Relaxed structures: Cs3IrF6

Films of Cs3IrF6 with (010) faces were cut to different thicknesses. Each has the bulk's composition, and bare surfaces. Indices refer to the conventional cell of the ordered crystal (C2/m). The in-plane lattice was held at the bulk's, and all atoms relaxed.

The (010) surface of Cs3IrF6 (C2/m), 6.4 Å film, relaxed in HSE06:
20
Lattice="9.5986 0.1383 0 -0.5071 6.9419 0 0 0 19.0225" pbc="T T F"
F 0.014 2.007 6.984
F 9.078 5.073 6.984
Cs 4.546 3.54 7.37
Cs 7.612 0.195 7.987
Cs 1.479 6.885 7.987
F 7.347 3.272 8.272
Ir -0.254 3.471 8.313
F 1.744 3.809 8.272
F 4.528 1.52 9.289
F 4.564 5.56 9.289
F 0.018 2.02 9.734
F 9.073 5.06 9.734
Ir 4.799 0.069 10.709
F 6.797 0.407 10.751
F 2.294 6.673 10.751
Cs 6.532 3.483 11.036
Cs 2.559 3.597 11.036
Cs 0 0 11.652
F 4.532 1.533 12.038
F 4.559 5.548 12.038

The (010) surface of Cs3IrF6 (C2/m), 6.4 Å film, relaxed in PBEsol:
20
Lattice="9.4613 0.0005 0 -0.5997 6.933 0 0 0 19.0225" pbc="T T F"
F 0.022 2 7.02
F 8.84 4.934 7.02
Cs 4.431 3.467 7.408
Cs 7.51 0.109 8.037
Cs 1.352 6.825 8.037
F 7.168 3.106 8.272
Ir -0.3 3.467 8.333
F 1.694 3.828 8.272
F 4.406 1.47 9.294
F 4.455 5.463 9.294
F 0.024 1.997 9.728
F 8.837 4.937 9.728
Ir 4.731 0 10.69
F 6.724 0.362 10.75
F 2.138 6.572 10.75
Cs 6.382 3.359 10.986
Cs 2.479 3.575 10.986
Cs 0 0 11.615
F 4.409 1.467 12.002
F 4.453 5.467 12.002

The (010) surface of Cs3IrF6 (C2/m), 6.4 Å film, relaxed in r2SCAN:
20
Lattice="9.5262 0.0545 0 -0.5642 6.9626 0 0 0 19.0225" pbc="T T F"
F 0.007 2.008 6.981
F 8.955 5.009 6.981
Cs 4.481 3.509 7.358
Cs 7.556 0.12 8.029
Cs 1.406 6.897 8.029
F 7.24 3.193 8.247
F 1.722 3.825 8.247
Ir -0.282 3.481 8.303
F 4.473 1.502 9.308
F 4.489 5.515 9.308
F 0.008 2.006 9.714
F 8.954 5.011 9.714
Ir 4.763 0.027 10.72
F 6.768 0.371 10.776
F 2.194 6.647 10.776
Cs 6.451 3.443 10.993
Cs 2.511 3.574 10.993
Cs 0 0 11.664
F 4.474 1.501 12.042
F 4.488 5.517 12.042

The (010) surface of Cs3IrF6 (C2/m), 9.6 Å film, relaxed in HSE06:
30
Lattice="9.5986 0.1383 0 -0.5071 6.9419 0 0 0 22.2334" pbc="T T F"
F 9.267 2.084 6.591
F -0.176 4.996 6.591
Cs 1.973 0.147 7.723
Cs 7.119 6.933 7.723
F 1.756 3.254 7.921
Ir -0.254 3.471 7.881
Cs 4.546 3.54 7.867
F 7.335 3.826 7.921
F 9.251 2.123 9.255
F -0.16 4.957 9.255
F 5.215 1.404 9.65
F 3.876 5.676 9.65
Cs 0 0 11.117
Ir 4.799 0.069 11.117
F 2.871 0.674 11.117
Cs 7.136 3.425 11.117
Cs 1.955 3.655 11.117
F 6.221 6.406 11.117
F 5.215 1.404 12.584
F 3.876 5.676 12.584
F 9.251 2.123 12.979
F -0.16 4.957 12.979
F 1.756 3.254 14.312
F 7.335 3.826 14.312
Ir -0.254 3.471 14.353
Cs 4.546 3.54 14.366
Cs 1.973 0.147 14.51
Cs 7.119 6.933 14.51
F 9.267 2.084 15.642
F -0.176 4.996 15.642

The (010) surface of Cs3IrF6 (C2/m), 9.6 Å film, relaxed in PBEsol:
30
Lattice="9.4613 0.0005 0 -0.5997 6.933 0 0 0 22.2334" pbc="T T F"
F 9.112 1.927 6.698
F -0.25 5.007 6.698
Cs 1.959 0.133 7.85
Cs 6.902 6.8 7.85
F 1.704 3.22 8.004
Ir -0.3 3.467 7.969
Cs 4.431 3.467 7.963
F 7.158 3.713 8.004
F 9.1 1.959 9.321
F -0.239 4.975 9.321
F 5.16 1.31 9.632
F 3.702 5.624 9.632
Cs 0 0 11.117
Ir 4.731 0 11.117
F 2.818 0.661 11.117
Cs 7.043 3.28 11.117
Cs 1.819 3.654 11.117
F 6.044 6.273 11.117
F 5.16 1.31 12.601
F 3.702 5.624 12.601
F 9.1 1.959 12.912
F -0.239 4.975 12.912
F 1.704 3.22 14.23
F 7.158 3.713 14.23
Ir -0.3 3.467 14.265
Cs 4.431 3.467 14.27
Cs 1.959 0.133 14.384
Cs 6.902 6.8 14.384
F 9.112 1.927 15.536
F -0.25 5.007 15.536

The (010) surface of Cs3IrF6 (C2/m), 9.6 Å film, relaxed in r2SCAN:
30
Lattice="9.5262 0.0545 0 -0.5642 6.9626 0 0 0 22.2334" pbc="T T F"
F 9.202 1.988 6.656
F -0.24 5.029 6.656
Cs 1.985 0.141 7.845
Cs 4.481 3.509 7.843
Cs 6.977 6.876 7.845
Ir -0.282 3.481 7.931
F 1.733 3.278 7.976
F 7.229 3.739 7.976
F 9.188 2.036 9.301
F -0.226 4.981 9.301
F 5.139 1.363 9.629
F 3.823 5.654 9.629
Cs 0 0 11.117
Ir 4.763 0.027 11.117
F 2.822 0.618 11.117
Cs 7.064 3.359 11.117
Cs 1.898 3.658 11.117
F 6.14 6.4 11.117
F 5.139 1.363 12.605
F 3.823 5.654 12.605
F 9.188 2.036 12.932
F -0.226 4.981 12.932
F 1.733 3.278 14.257
Ir -0.282 3.481 14.302
F 7.229 3.739 14.257
Cs 1.985 0.141 14.389
Cs 4.481 3.509 14.39
Cs 6.977 6.876 14.389
F 9.202 1.988 15.577
F -0.24 5.029 15.577

The (010) surface of Cs3IrF6 (C2/m), 12.8 Å film, relaxed in HSE06:
40
Lattice="9.5986 0.1383 0 -0.5071 6.9419 0 0 0 25.4442" pbc="T T F"
F 9.312 2.105 6.704
F -0.221 4.975 6.704
Cs 4.546 3.54 7.482
Cs 1.976 0.139 7.849
Cs 7.116 6.941 7.849
F 1.762 3.325 8.011
Ir -0.254 3.471 8.005
F 7.329 3.755 8.011
F 5.147 1.435 9.302
F 3.945 5.645 9.302
F 9.315 2.113 9.4
F -0.223 4.967 9.4
Ir 4.799 0.069 10.755
F 2.842 0.578 10.773
F 6.249 6.503 10.773
Cs 7.093 3.453 10.948
Cs 1.999 3.627 10.948
Cs 0 0 11.44
F 5.159 1.427 12.2
F 3.932 5.654 12.2
F 8.985 2.252 13.244
F 0.106 4.828 13.244
Cs 4.546 3.54 14.004
Cs 7.051 0.225 14.496
Cs 2.04 6.855 14.496
F 1.704 2.962 14.672
Ir -0.254 3.471 14.689
F 7.388 4.118 14.672
F 4.83 1.566 16.044
F 4.262 5.515 16.044
F 8.997 2.244 16.142
F 0.094 4.837 16.142
Ir 4.799 0.069 17.439
F 2.783 0.215 17.433
F 6.308 6.865 17.433
Cs 2.57 3.401 17.595
Cs 6.521 3.679 17.595
Cs 0 0 17.962
F 4.832 1.573 18.74
F 4.259 5.507 18.74

The (010) surface of Cs3IrF6 (C2/m), 12.8 Å film, relaxed in PBEsol:
40
Lattice="9.4613 0.0005 0 -0.5997 6.933 0 0 0 25.4442" pbc="T T F"
F 9.153 1.953 6.845
F -0.291 4.981 6.845
Cs 4.431 3.467 7.605
Cs 1.954 0.131 7.995
Cs 6.908 6.803 7.995
F 1.711 3.278 8.118
Ir -0.3 3.467 8.131
F 7.151 3.655 8.118
F 5.07 1.356 9.337
F 3.792 5.578 9.337
F 9.164 1.937 9.497
F -0.302 4.996 9.497
Ir 4.731 0 10.802
F 2.782 0.548 10.834
F 6.079 6.386 10.834
Cs 6.996 3.303 10.996
Cs 1.865 3.631 10.996
Cs 0 0 11.499
F 5.079 1.341 12.262
F 3.782 5.592 12.262
F 8.813 2.126 13.182
F 0.049 4.808 13.182
Cs 4.431 3.467 13.945
Cs 6.896 0.164 14.448
Cs 1.966 6.769 14.448
F 1.649 2.919 14.61
Ir -0.3 3.467 14.643
F 7.213 4.014 14.61
F 4.728 1.53 15.947
F 4.133 5.404 15.947
F 8.822 2.112 16.107
F 0.039 4.822 16.107
Ir 4.731 0 17.313
F 2.72 0.189 17.326
F 6.142 6.745 17.326
Cs 2.477 3.336 17.449
Cs 6.385 3.598 17.449
Cs 0 0 17.839
F 4.74 1.515 18.6
F 4.122 5.419 18.6

The (010) surface of Cs3IrF6 (C2/m), 12.8 Å film, relaxed in r2SCAN:
40
Lattice="9.5262 0.0545 0 -0.5642 6.9626 0 0 0 25.4442" pbc="T T F"
F 9.243 2.016 6.769
F -0.281 5.001 6.769
Cs 4.481 3.509 7.511
Cs 1.972 0.135 7.943
Cs 6.99 6.882 7.943
F 1.739 3.338 8.064
Ir -0.282 3.481 8.063
F 7.223 3.679 8.064
F 5.095 1.396 9.326
F 3.867 5.621 9.326
F 9.248 2.016 9.447
F -0.286 5.001 9.447
Ir 4.763 0.027 10.79
F 2.804 0.558 10.824
F 6.158 6.459 10.824
Cs 7.035 3.392 10.991
Cs 1.927 3.625 10.991
Cs 0 0 11.465
F 5.109 1.377 12.251
F 3.853 5.64 12.251
F 8.898 2.186 13.193
F 0.064 4.831 13.193
Cs 4.481 3.509 13.979
Cs 6.972 0.171 14.453
Cs 1.989 6.846 14.453
F 1.677 2.95 14.62
F 7.285 4.067 14.62
Ir -0.282 3.481 14.654
F 4.759 1.547 15.997
F 4.202 5.47 15.997
F 8.912 2.167 16.118
F 0.05 4.85 16.118
Ir 4.763 0.027 17.381
F 2.742 0.17 17.381
F 6.22 6.847 17.381
Cs 2.509 3.373 17.501
Cs 6.453 3.644 17.501
Cs 0 0 17.933
F 4.765 1.547 18.675
F 4.197 5.47 18.675
